Orthorhombic Sn2SSe3 from first principles

Sn2SSe3 was derived from Mo2SSe3 (Pmm2; itself made from MoSe2 by substitution) by replacing Mo by V, then replacing V by Sn.

We optimised the atoms and lattice with plane-wave rVV10 in our DFT code, keeping the symmetry. We then ran the hybrid HSE06 (our DFT code) on the result. For comparison we relaxed it with r2SCAN+rVV10 (VASP).

Computing times, on virtual CPUs of a shared AMD EPYC server
Method | k-points | One run
rVV10 (our DFT code) | 10×3×6 | 2.1 min on 1 CPU
r2SCAN+rVV10 (VASP) | 10×3×6 | not given
HSEsol (our DFT code) | 6×2×3 | 2.2 min on 2 CPUs
HSE06 (our DFT code) | 10×3×6 | 4.7 min on 12 CPUs
One run is the wall time to compute the 12-atom cell from scratch, at fixed geometry with those k-points, plus any analysis of its bands, orbitals and charges, which differs between methods.

The cell's proportions changed by 48% as it relaxed. A machine-learned potential finds that this structure, once disturbed, distorts and gains at least 53 meV per atom. rVV10: This metal's phonons change too much with the k-mesh or smearing to give. The formation energy's elemental references include the S8 molecule. HSE06 tends to make a metal's bands too wide and its moments too large, so a GGA is often nearer to measurement. The density of states is a broadened average over interpolated bands, and can be 20% or more from the value at the Fermi level itself. The geometry comes from the rVV10 functional, which tends to make lattice constants too large, by up to about 3%.

data_Sn2SSe3
_symmetry_space_group_name_H-M 'Pmm2'
_symmetry_Int_Tables_number 25
_cell_length_a 4.407
_cell_length_b 11.239
_cell_length_c 6.829
_cell_angle_alpha 90
_cell_angle_beta 90
_cell_angle_gamma 90
loop_
_atom_site_label
_atom_site_fract_x
_atom_site_fract_y
_atom_site_fract_z
S1 0 0.1512 0.0768
Se1 0.5 0.3495 0.4185
Se2 0.5 0.149 0.5832
Se3 0 0.34 0.92
Sn1 0.5 0 0.2369
Sn2 0 0.5 0.2519
Sn3 0 0 0.7592
Sn4 0.5 0.5 0.7552

Property | Method and value
Formation energy (eV/atom) | rVV10 gives −0.224, r2SCAN+rVV10 gives −0.197
Volume per atom (Å³) | rVV10 gives 28.19, r2SCAN+rVV10 gives 26.17
Density of states within 0.4 eV of E_F (states/eV per atom) | rVV10 gives 0.22, HSE06 gives 0.16, r2SCAN+rVV10 gives 0.20

It has no band gap in rVV10. It has none in HSE06 either.

At 0 K, rVV10 finds it unstable, with imaginary vibration at the zone centre (down to 46i cm⁻¹).